Computed properties of CdGa2GeO6 (P-3m1)

CdGa2GeO6 was derived from CdGa2SnO6 (P-3m1; itself made from InGaO3 by substitution) by replacing Sn by Ge.

The geometry is from PBE+D3(BJ) (VASP, 520 eV cutoff) under symmetry constraints.

Computing times, on virtual CPUs of a shared server
Method | k-points | One run
PBE+D3(BJ) (VASP) | 12×12×3 | 4.4 min on 1 CPU
One run is the wall time to compute the 10-atom cell from scratch, at fixed geometry with those k-points, plus any analysis of its bands, orbitals and charges, which differs between methods.

Trigonal, P-3m1 (No. 164), with a = 3.109 Å, c = 14.330 Å
O 2d (2/3, 1/3, 0.4371), 2d (2/3, 1/3, 0.0963), 2c (0, 0, 0.2667)
Ga 2d (2/3, 1/3, 0.2214)
Cd 1a (0, 0, 0)
Ge 1b (0, 0, 1/2)

Cd has 6 O at 2.26 Å; Ga has 4 O at 1.79 to 1.91 Å; Ge has 6 O at 2.01 Å.

Formation energy (eV/atom): PBE+D3(BJ) gives −1.505
Volume per atom (Å³): PBE+D3(BJ) gives 12.00

It has no band gap in PBE+D3(BJ).